Relaxed structures: Nb3MoO8

A uniaxial stress strained Nb3MoO8 along [001]. Positive strain is tensile. Indices refer to the conventional cell of the ordered crystal (C222). On the tetragonal axes of the simpler crystal in which Mo and Nb aren't told apart, [001] is of the type <110>. The atoms and the rest of the lattice relaxed, so that the only stress is the imposed one.

Nb3MoO8 (C222), -1.5% uniaxial strain along [001], relaxed in PBEsol (VASP):
{"group": "C222", "cell": {"a": 5.706, "b": 8.585, "c": 5.579}, "sites": [["Mo", "2b", 0, 0.5, 0], ["Nb", "2d", 0, 0, 0.5], ["Nb", "4k", 0.25, 0.25, 0.7638], ["O", "4g", 0, 0.2472, 0], ["O", "4h", 0, 0.2382, 0.5], ["O", "8l", 0.2484, 0.0045, 0.7478]]}

Nb3MoO8 (C222), -0.75% uniaxial strain along [001], relaxed in PBEsol (VASP):
{"group": "C222", "cell": {"a": 5.679, "b": 8.58, "c": 5.622}, "sites": [["Mo", "2b", 0, 0.5, 0], ["Nb", "2d", 0, 0, 0.5], ["Nb", "4k", 0.25, 0.25, 0.7641], ["O", "4g", 0, 0.247, 0], ["O", "4h", 0, 0.2381, 0.5], ["O", "8l", 0.2487, 0.0045, 0.7473]]}

Nb3MoO8 (C222), +0.75% uniaxial strain along [001], relaxed in PBEsol (VASP):
{"group": "C222", "cell": {"a": 5.626, "b": 8.569, "c": 5.707}, "sites": [["Mo", "2b", 0, 0.5, 0], ["Nb", "2d", 0, 0, 0.5], ["Nb", "4k", 0.25, 0.25, 0.7648], ["O", "4g", 0, 0.2467, 0], ["O", "4h", 0, 0.2377, 0.5], ["O", "8l", 0.2492, 0.0046, 0.7466]]}

Nb3MoO8 (C222), +1.5% uniaxial strain along [001], relaxed in PBEsol (VASP):
{"group": "C222", "cell": {"a": 5.6, "b": 8.563, "c": 5.749}, "sites": [["Mo", "2b", 0, 0.5, 0], ["Nb", "2d", 0, 0, 0.5], ["Nb", "4k", 0.25, 0.25, 0.7652], ["O", "4g", 0, 0.2465, 0], ["O", "4h", 0, 0.2375, 0.5], ["O", "8l", 0.2495, 0.0047, 0.7462]]}

Nb3MoO8 (C222), +1.5% uniaxial strain along [001], other dimensions held, relaxed in PBEsol (VASP):
{"group": "C222", "cell": {"a": 5.653, "b": 8.574, "c": 5.749}, "sites": [["Mo", "2b", 0, 0.5, 0], ["Nb", "2d", 0, 0, 0.5], ["Nb", "4k", 0.25, 0.25, 0.7665], ["O", "4g", 0, 0.2466, 0], ["O", "4h", 0, 0.2364, 0.5], ["O", "8l", 0.2487, 0.0055, 0.7464]]}
